Relaxed structures: MgAg4Al2

In MgAg4Al2, one Mg atom in 4 was replaced by In or Sn. All runs used one cell of 28 atoms, in which the atoms and the lattice relaxed.

MgAg4Al2 (R-3m), relaxed in PBEsol:
{"group": "R-3m", "cell": {"a": 4.484, "c": 20.824}, "sites": [["Ag", "6c", 0, 0, 0.1315], ["Ag", "6c", 0, 0, 0.3981], ["Al", "6c", 0, 0, 0.2573], ["Mg", "3a", 0, 0, 0]]}

MgAg4Al2 (R-3m), relaxed in HSE06:
{"group": "R-3m", "cell": {"a": 4.554, "c": 20.911}, "sites": [["Ag", "6c", 0, 0, 0.1322], ["Ag", "6c", 0, 0, 0.4001], ["Al", "6c", 0, 0, 0.2595], ["Mg", "3a", 0, 0, 0]]}

MgAg4Al2 (R-3m), relaxed in HSEsol:
{"group": "R-3m", "cell": {"a": 4.513, "c": 20.447}, "sites": [["Ag", "6c", 0, 0, 0.1334], ["Ag", "6c", 0, 0, 0.4042], ["Al", "6c", 0, 0, 0.2618], ["Mg", "3a", 0, 0, 0]]}

In substituting for Mg in MgAg4Al2 (R-3m), 1 in 4, relaxed in r2SCAN:
{"group": "R-3m", "cell": {"a": 9.0, "c": 21.511}, "sites": [["Ag", "6c", 0, 0, 0.1316], ["Ag", "6c", 0, 0, 0.3868], ["Ag", "18h", 0.0005, 0.5003, 0.8702], ["Ag", "18h", 0.0023, 0.5012, 0.3917], ["Al", "6c", 0, 0, 0.2531], ["Al", "18h", 0.0042, 0.5021, 0.2522], ["In", "3a", 0, 0, 0], ["Mg", "9e", 0, 0.5, 0]]}

In substituting for Mg in MgAg4Al2 (R-3m), 1 in 4, relaxed in PBEsol:
{"group": "R-3m", "cell": {"a": 8.933, "c": 21.386}, "sites": [["Ag", "6c", 0, 0, 0.1314], ["Ag", "6c", 0, 0, 0.3872], ["Ag", "18h", 0.0005, 0.5003, 0.8705], ["Ag", "18h", 0.002, 0.501, 0.3922], ["Al", "6c", 0, 0, 0.2526], ["Al", "18h", 0.004, 0.502, 0.2515], ["In", "3a", 0, 0, 0], ["Mg", "9e", 0, 0.5, 0]]}

In substituting for Mg in MgAg4Al2 (R-3m), 1 in 4, relaxed in HSE06:
{"group": "R-3m", "cell": {"a": 9.08, "c": 21.492}, "sites": [["Ag", "6c", 0, 0, 0.1321], ["Ag", "6c", 0, 0, 0.3886], ["Ag", "18h", 0.0003, 0.5001, 0.87], ["Ag", "18h", 0.0023, 0.5011, 0.3941], ["Al", "6c", 0, 0, 0.2543], ["Al", "18h", 0.004, 0.502, 0.2533], ["In", "3a", 0, 0, 0], ["Mg", "9e", 0, 0.5, 0]]}

In substituting for Mg in MgAg4Al2 (R-3m), 1 in 4, relaxed in HSEsol:
{"group": "R-3m", "cell": {"a": 8.995, "c": 21.035}, "sites": [["Ag", "6c", 0, 0, 0.133], ["Ag", "6c", 0, 0, 0.3935], ["Ag", "18h", 0.0001, 0.5001, 0.8693], ["Ag", "18h", 0.0017, 0.5008, 0.3981], ["Al", "6c", 0, 0, 0.2564], ["Al", "18h", 0.0032, 0.5016, 0.2551], ["In", "3a", 0, 0, 0], ["Mg", "9e", 0, 0.5, 0]]}

Sn substituting for Mg in MgAg4Al2 (R-3m), 1 in 4, relaxed in r2SCAN:
{"group": "R-3m", "cell": {"a": 8.994, "c": 21.741}, "sites": [["Ag", "6c", 0, 0, 0.1328], ["Ag", "6c", 0, 0, 0.3846], ["Ag", "18h", 0.0007, 0.5004, 0.8707], ["Ag", "18h", 0.0032, 0.5016, 0.3929], ["Al", "6c", 0, 0, 0.2528], ["Al", "18h", 0.0065, 0.5032, 0.2504], ["Mg", "9e", 0, 0.5, 0], ["Sn", "3a", 0, 0, 0]]}

Sn substituting for Mg in MgAg4Al2 (R-3m), 1 in 4, relaxed in PBEsol:
{"group": "R-3m", "cell": {"a": 8.931, "c": 21.608}, "sites": [["Ag", "6c", 0, 0, 0.1326], ["Ag", "6c", 0, 0, 0.385], ["Ag", "18h", 0.0006, 0.5003, 0.871], ["Ag", "18h", 0.0027, 0.5013, 0.3938], ["Al", "6c", 0, 0, 0.2526], ["Al", "18h", 0.0062, 0.5031, 0.2498], ["Mg", "9e", 0, 0.5, 0], ["Sn", "3a", 0, 0, 0]]}

Sn substituting for Mg in MgAg4Al2 (R-3m), 1 in 4, relaxed in HSE06:
{"group": "R-3m", "cell": {"a": 9.06, "c": 21.836}, "sites": [["Ag", "6c", 0, 0, 0.1326], ["Ag", "6c", 0, 0, 0.3845], ["Ag", "18h", 0.0011, 0.5006, 0.8709], ["Ag", "18h", 0.0032, 0.5016, 0.3932], ["Al", "6c", 0, 0, 0.2529], ["Al", "18h", 0.0065, 0.5033, 0.2506], ["Mg", "9e", 0, 0.5, 0], ["Sn", "3a", 0, 0, 0]]}

Sn substituting for Mg in MgAg4Al2 (R-3m), 1 in 4, relaxed in HSEsol:
{"group": "R-3m", "cell": {"a": 8.966, "c": 21.475}, "sites": [["Ag", "6c", 0, 0, 0.1326], ["Ag", "6c", 0, 0, 0.3868], ["Ag", "18h", 0.0015, 0.5007, 0.8707], ["Ag", "18h", 0.0024, 0.5012, 0.3947], ["Al", "6c", 0, 0, 0.2535], ["Al", "18h", 0.006, 0.503, 0.2509], ["Mg", "9e", 0, 0.5, 0], ["Sn", "3a", 0, 0, 0]]}
